Relaxed structures: SnSi3O8

In SnSi3O8, every Sn atom was replaced by Ti or Ge. Each began in the structure of SnSi3O8, and the atoms and the lattice relaxed within its symmetry.

GeSi3O8 (C2/m), held on the lattice of SnSi3O8, relaxed in PBE (Quantum ESPRESSO):
{"group": "C2/m", "cell": {"a": 8.67, "b": 5.706, "c": 4.401, "beta": 91.73}, "sites": [["Ge", "2c", 0, 0, 0.5], ["O", "4i", 0.1545, 0, 0.1736], ["O", "4i", 0.1568, 0.5, 0.1946], ["O", "8j", 0.0989, 0.2628, 0.6946], ["Si", "2d", 0, 0.5, 0.5], ["Si", "4e", 0.25, 0.25, 0]]}
